Relaxed structures: TiGa3

The outermost plane of Ga on both faces of a (100) film of TiGa3 was replaced by Al, Si or Ge. The film has 16 atoms in its cell. They relaxed, at the in-plane lattice that an earlier step gave it.

A (100) film of TiGa3, about 8 Å thick, relaxed in PBEsol (VASP):
16
Lattice="8.6992 0 0 0 3.7571 0 0 0 18.6171" pbc="T T F"
Ga 2.292 0 6.425
Ga 6.407 0 6.425
Ga 0 1.879 6.403
Ti 4.35 1.879 6.573
Ti 0 0 8.341
Ga 2.16 1.879 8.323
Ga 6.539 1.879 8.323
Ga 4.35 0 8.42
Ga 0 1.879 10.197
Ga 2.19 0 10.294
Ga 6.509 0 10.294
Ti 4.35 1.879 10.277
Ti 0 0 12.044
Ga 4.35 0 12.214
Ga 2.058 1.879 12.192
Ga 6.642 1.879 12.192

A (100) film of TiGa3, about 8 Å thick, with Al for the outermost Ga, relaxed in PBEsol (VASP):
16
Lattice="8.6992 0 0 0 3.7571 0 0 0 18.8258" pbc="T T F"
Al 2.2 0 6.51
Al 6.5 0 6.51
Al 0 1.879 6.565
Ti 4.35 1.879 6.622
Ga 4.35 0 8.424
Ga 2.13 1.879 8.416
Ga 6.569 1.879 8.416
Ti 0 0 8.55
Ti 4.35 1.879 10.276
Ga 2.22 0 10.41
Ga 6.479 0 10.41
Ga 0 1.879 10.402
Ti 0 0 12.204
Al 4.35 0 12.261
Al 2.15 1.879 12.316
Al 6.549 1.879 12.316

A (100) film of TiGa3, about 8 Å thick, with Si for the outermost Ga, relaxed in PBEsol (VASP):
16
Lattice="8.6992 0 0 0 3.7571 0 0 0 18.8258" pbc="T T F"
Si 0 1.879 6.493
Si 2.244 0 6.653
Si 6.455 0 6.653
Ti 4.35 1.879 6.763
Ti 0 0 8.333
Ga 2.141 1.879 8.396
Ga 6.559 1.879 8.396
Ga 4.35 0 8.594
Ga 0 1.879 10.232
Ga 2.209 0 10.429
Ga 6.49 0 10.429
Ti 4.35 1.879 10.493
Ti 0 0 12.063
Si 2.105 1.879 12.173
Si 6.594 1.879 12.173
Si 4.35 0 12.333

A (100) film of TiGa3, about 8 Å thick, with Ge for the outermost Ga, relaxed in PBEsol (VASP):
16
Lattice="8.6992 0 0 0 3.7571 0 0 0 18.8258" pbc="T T F"
Ge 0 1.879 6.377
Ge 2.289 0 6.567
Ge 6.41 0 6.567
Ti 4.35 1.879 6.771
Ti 0 0 8.347
Ga 2.141 1.879 8.413
Ga 6.558 1.879 8.413
Ga 4.35 0 8.613
Ga 0 1.879 10.213
Ga 2.208 0 10.413
Ga 6.491 0 10.413
Ti 4.35 1.879 10.479
Ti 0 0 12.055
Ge 2.061 1.879 12.259
Ge 6.639 1.879 12.259
Ge 4.35 0 12.449
